Computed properties of Nb3Cr2N5 (C2/m)

The starting structure is that of NbN (Fm-3m), with 2/5 of the Nb replaced by Cr in one ordered arrangement.

We optimised the atoms and lattice with plane-wave PBE, keeping the symmetry. We then ran r2SCAN on the result. For comparison we relaxed it with the machine-learned potential MACE-MPA-0.

Computing times, on virtual CPUs of a shared Intel Xeon (Granite Rapids) server
Method | k-points | One run
PBE | 9×9×6 | 3.6 min on 2 CPUs
r2SCAN | 9×9×6 | 1.7 min on 4 CPUs
MACE-MPA-0 | n/a | under 1 s on 1 CPU
One run is the wall time to compute the 10-atom cell from scratch, at fixed geometry with those k-points, plus any analysis of its bands, orbitals and charges, which differs between methods.

A machine-learned potential finds that this structure, once disturbed, distorts and gains at least 14 meV per atom. The density of states is a broadened average over interpolated bands, and can be 20% or more from the value at the Fermi level itself. Bulk Nb3Cr2N5 was computed with parallel spins. At its relaxed geometry under PBE, the lower of two antiparallel starts ends about 25 meV per magnetic atom higher, and no other order was tried.

The crystal is monoclinic (C2/m). Its primitive cell in extended XYZ format, in Å:
10
Lattice="-2.1555 -3.3425 3.4357 2.1555 -3.3425 3.4357 0 6.8163 0.0046" pbc="T T T"
N 0 0.681 4.693
N 0 2.06 0.788
N 0 -3.343 3.436
N 0 -1.929 6.088
N 0 -0.55 2.183
Cr 0 1.462 2.759
Cr 0 -1.331 4.117
Nb 0 -4.048 5.532
Nb 0 4.18 1.344
Nb 0 0 0

Formation energy (eV/atom): PBE gives −0.741, MACE-MPA-0 gives −0.718
Spin moment per atom (μB): PBE gives 0.51, r2SCAN gives 0.55
Volume per atom (Å³): PBE gives 10.10, MACE-MPA-0 gives 10.22
Bulk modulus (GPa): PBE gives 272
Density of states at E_F (states/eV per atom): PBE gives 0.48, r2SCAN gives 0.38
Shear modulus (GPa): PBE gives 126
Debye temperature from elasticity (K): PBE gives 633

It has no band gap in PBE, and the states at the Fermi level are mainly Nb d and Cr d.

At 0 K, PBE finds it unstable, with imaginary vibration at the zone centre (down to 76i cm⁻¹).